Computed properties of VPd3Ni2Ge3 (Amm2)

VPd3Ni2Ge3 was built from VPd3Ni2Si3 (Amm2; itself made from PdNiSi by substitution) by replacing Si by Ge.

Method
We optimised the atoms and lattice with plane-wave PBEsol in VASP, keeping the symmetry. For comparison we relaxed it with the machine-learned potential SevenNet-l3i5.

Computing times, on virtual CPUs of a shared server
Method | k-points | One run
PBEsol (VASP) | 8×6×6 | 3.5 min on 4 CPUs
SevenNet-l3i5 | n/a | under 1 s on 1 CPU
One run is the wall time to compute the 9-atom cell from scratch, at fixed geometry with those k-points, plus any analysis of its bands, orbitals and charges, which differs between methods.

The density of states is a broadened average over interpolated bands, and can be 20% or more from the value at the Fermi level itself. The spins were started parallel, and another order may lie lower. The k-mesh alone can make changes of about 3% in the density of states, so its trend here is hardly resolved.

Properties
Property | PBEsol | SevenNet-l3i5
Formation energy (eV/atom) | −0.342 | −0.383
Spin moment per atom (μB) | 0.15 | n/a
Volume per atom (Å³) | 13.79 | 14.23
Bulk modulus (GPa) | n/a | 167
Density of states within 0.4 eV of E_F (states/eV per atom) | 0.69 | n/a

It has no band gap in PBEsol, and the states at the Fermi level are mainly V d and Pd d.

Stability
At 0 K, SevenNet-l3i5 finds it unstable, with imaginary vibration in a supercell of 18 atoms (down to 26i cm⁻¹).

Structure
The crystal is orthorhombic (Amm2). Its primitive cell in fractional coordinates:
a, b, c = 3.693, 6.155, 6.155 Å; α, β, γ = 117.51°, 90°, 90°
Ge 0 0.6616 0.3106
Ge 0 0.3106 0.6616
Ge 0.5 0.0259 0.0259
V 0 0.7574 0.7574
Ni 0 0.2548 0.009
Ni 0 0.009 0.2548
Pd 0.5 0.5792 0.973
Pd 0.5 0.973 0.5792
Pd 0.5 0.4286 0.4286